Relaxed structures: SnGeSe4

The amount of Al in SnGeSe4 was varied, by putting it in place of one Sn atom in cells of 48 and 30 atoms. In each cell the atoms and the lattice relaxed.

Al substituting for Sn in SnGeSe4 (I-4), 12.5% Al, spin-polarized, relaxed in PBEsol (GPAW):
{"group": "I-4", "cell": {"a": 11.506, "c": 20.203}, "sites": [["Al", "2a", 0, 0, 0], ["Ge", "8g", 0.0004, 0.2508, 0.6244], ["Ge", "8g", 0.0013, 0.7561, 0.1223], ["Se", "8g", 0.1094, 0.6194, 0.186], ["Se", "8g", 0.1125, 0.6154, 0.6865], ["Se", "8g", 0.1133, 0.8844, 0.8148], ["Se", "8g", 0.1136, 0.1166, 0.6861], ["Se", "8g", 0.1282, 0.8713, 0.0591], ["Se", "8g", 0.1345, 0.8626, 0.5633], ["Se", "8g", 0.1346, 0.3635, 0.0649], ["Se", "8g", 0.1353, 0.3637, 0.5626], ["Sn", "2b", 0, 0, 0.5], ["Sn", "4f", 0, 0.5, 0.0012], ["Sn", "8g", 0.2488, 0.2494, 0.2503]]}

Al substituting for Sn in SnGeSe4 (I-4), 20% Al, relaxed in PBEsol (GPAW):
{"group": "I-4", "cell": {"a": 12.663, "c": 10.215}, "sites": [["Al", "2a", 0, 0, 0], ["Ge", "2d", 0, 0.5, 0.75], ["Ge", "8g", 0.0982, 0.8047, 0.2442], ["Se", "8g", 0.0355, 0.6547, 0.8751], ["Se", "8g", 0.0412, 0.1381, 0.631], ["Se", "8g", 0.0522, 0.1558, 0.1184], ["Se", "8g", 0.0665, 0.6499, 0.3709], ["Se", "8g", 0.2346, 0.2563, 0.873], ["Sn", "8g", 0.0996, 0.2987, 0.4979]]}
